Orthorhombic YAuAg from first principles

This crystal was built from YPtAg (Cmcm) by replacing Pt by Au.

How was it computed?
Structure relaxed by r2SCAN in a DFT program. Relaxed separately: the hybrid HSE06.

Computing times, on virtual CPUs of a shared Intel Xeon server
Method | k-points | One run
r2SCAN | 9×9×7 | 2.8 min on 1 CPU
r2SCAN+rVV10 | 9×9×7 | 1.7 min on 1 CPU
HSE06 | 7×7×6 | 2 min on 6 CPUs
One run is the wall time to compute the 6-atom cell from scratch, at fixed geometry with those k-points, plus any analysis of its bands, orbitals and charges, which differs between methods.

The plasma energy is the unscreened one, from the bands' slopes on the Fermi surface, which was sampled on a fine grid of its own, and not on the k-mesh. It is not the plasmon's energy, which is shifted by transitions between bands. Among metals that have been measured, Drude fits to optical data mostly come within 10% of such values for simple and noble metals. They are up to about 40% lower for transition metals and their compounds, and lower still for strongly correlated ones. The mean over directions is a root mean square. Spin-orbit coupling can matter with Au: in tests on metals with 5d elements, it lowered the plasma energy by 5% typically and 17% at most. The resistivity is only the part that phonons cause in a perfect, ordered crystal, by the Boltzmann equation with harmonic phonons and no thermal expansion. In tests, half of 74 compounds measured 1.1 to 2 times r2SCAN's value, or 1.2 to 2.1 times PBEsol's, in part from their defects. A quarter measured more, carbides often several times as much, and a few about a third less than was computed. Spin-orbit coupling is left out, and can matter with Au: in tests with Ta, W, Re, Ir and Pt, leaving it out put the resistivity 4 to 36% low. The mean over directions is the inverse of the mean conductivity, and is near a polycrystal's value. HSE06 tends to make a metal's bands too wide and its moments too large, so a GGA is often nearer to measurement.

Where are the atoms?
The crystal is orthorhombic, Cmcm (No. 63), with a = 4.574 Å, b = 9.754 Å, c = 5.779 Å. Its sites are Y 4c (0, 0.697, 1/4); Ag 4a (0, 0, 0); Au 4c (0, 0.387, 1/4).

What does the calculation predict?
Property | Method and value
Formation energy (eV/atom) | r2SCAN gives −0.673, HSE06 gives −0.644
Volume per atom (Å³) | r2SCAN gives 21.49, HSE06 gives 21.74
Resistivity from phonons at 300 K (mean over directions), in μΩ cm | r2SCAN gives 21.5
Drude plasma energy (mean over directions), in eV | r2SCAN gives 4.50

It has no band gap in r2SCAN. It has none in HSE06 either.

What is known of its stability?
At 0 K, r2SCAN finds no imaginary vibration in a supercell of 108 atoms.